Crystal record: Mn2Ir2SnSi (Pmn21)

The starting structure is that of MnIrSi (Pnma), with half of the Si replaced by Sn in one ordered arrangement.

The geometry is from PBE (VASP, 500 eV cutoff) under symmetry constraints. Values from the machine-learned potential PET-OMat-S follow a separate relaxation.

Computing times, on virtual CPUs of a shared server
Method | k-points | One run
PBE (VASP) | 8×5×4 | 3.4 min on 8 CPUs
PET-OMat-S | n/a | under 1 s on 1 CPU
One run is the wall time to compute the 12-atom cell from scratch, at fixed geometry with those k-points, plus any analysis of its bands, orbitals and charges, which differs between methods.

The density of states is a broadened average over interpolated bands, and can be 20% or more from the value at the Fermi level itself. The formation energy's elemental references include antiferromagnetic fcc Mn. Bulk Mn2Ir2SnSi was computed with parallel spins. At its relaxed geometry under PBE, one antiparallel start ends about 75 meV per magnetic atom higher, and no other order was tried.

The crystal is orthorhombic (Pmn21). Its primitive cell in extended XYZ format, in Å:
12
Lattice="-4.0638 0 0 0 -6.1575 0 0 0 7.5816" pbc="T T T"
Si -2.032 -3.179 0.853
Si 0 -2.978 4.644
Mn 0 -4.719 1.571
Mn -2.032 -4.268 5.945
Mn 0 -1.89 2.154
Mn -2.032 -1.439 5.362
Sn 0 -6.077 6.767
Sn -2.032 -0.08 2.976
Ir -2.032 -0.851 0.506
Ir 0 -2.781 7.102
Ir -2.032 -3.377 3.311
Ir 0 -5.306 4.297

At 0 K, PET-OMat-S finds no imaginary vibration in a supercell of 48 atoms.

Property | PBE | PET-OMat-S
Formation energy (eV/atom) | −0.227 | −0.239
Spin moment per atom (μB) | 1.25 | n/a
Volume per atom (Å³) | 15.81 | 15.48
Bulk modulus (GPa) | n/a | 107
Density of states within 0.4 eV of E_F (states/eV per atom) | 0.51 | n/a

It has no band gap in PBE, and the states at the Fermi level are mainly Mn d and Ir d.